Computed properties of FeCoCu (P3m1)

FeCoCu was modelled from FeCoPd (P3m1; itself made from Co by substitution) by replacing Pd by Cu.

How was it computed?
VASP relaxed the cell in PBEsol, with PBE PAW potentials (Fe, Co, Cu), a 500 eV cutoff, Gaussian smearing of 0.1 eV. That geometry also served for r2SCAN (VASP). A copy was also relaxed with the machine-learned potential MACE-MPA-0.

Computing times, on virtual CPUs of a shared server
Method | k-points | One run
PBEsol (VASP) | 17×17×7 | 2.4 min on 1 CPU
r2SCAN (VASP) | 17×17×7 | 14 min on 1 CPU
MACE-MPA-0 | n/a | under 1 s on 1 CPU
One run is the wall time to compute the 3-atom cell from scratch, at fixed geometry with those k-points, plus any analysis of its bands, orbitals and charges, which differs between methods.

The density of states is a broadened average over interpolated bands, and can be 20% or more from the value at the Fermi level itself. The Fermi velocity is from interpolated bands, which at times puts it 10 to 20% too low. Bulk FeCoCu was computed with parallel spins. At its relaxed geometry under PBEsol, the lower of two antiparallel starts ends within 15 meV per magnetic atom, so the true order is left open.

Where are the atoms?
data_FeCoCu
_symmetry_space_group_name_H-M 'P3m1'
_symmetry_Int_Tables_number 156
_cell_length_a 2.465
_cell_length_b 2.465
_cell_length_c 6.163
_cell_angle_alpha 90
_cell_angle_beta 90
_cell_angle_gamma 120
loop_
_atom_site_label
_atom_site_fract_x
_atom_site_fract_y
_atom_site_fract_z
Fe1 0.3333 0.6667 0.3261
Co1 0 0 0.0059
Cu1 0.6667 0.3333 0.6681

What does the calculation predict?
Property | PBEsol | MACE-MPA-0 | r2SCAN
Formation energy (eV/atom) | 0.117 | 0.094 | n/a
Spin moment per atom (μB) | 1.18 | n/a | 1.45
Volume per atom (Å³) | 10.81 | 11.70 | n/a
Bulk modulus (GPa) | n/a | 148 | n/a
Density of states at E_F (states/eV per atom) | 1.06 | n/a | 1.00
Mean Fermi velocity (10⁵ m/s) | 2.7 | n/a | 2.7

It has no band gap in PBEsol, and the states at the Fermi level are mainly Co d and Fe d.

What is known of its stability?
At 0 K, MACE-MPA-0 finds no imaginary vibration in a supercell of 48 atoms. In PBEsol it is unstable against its elements.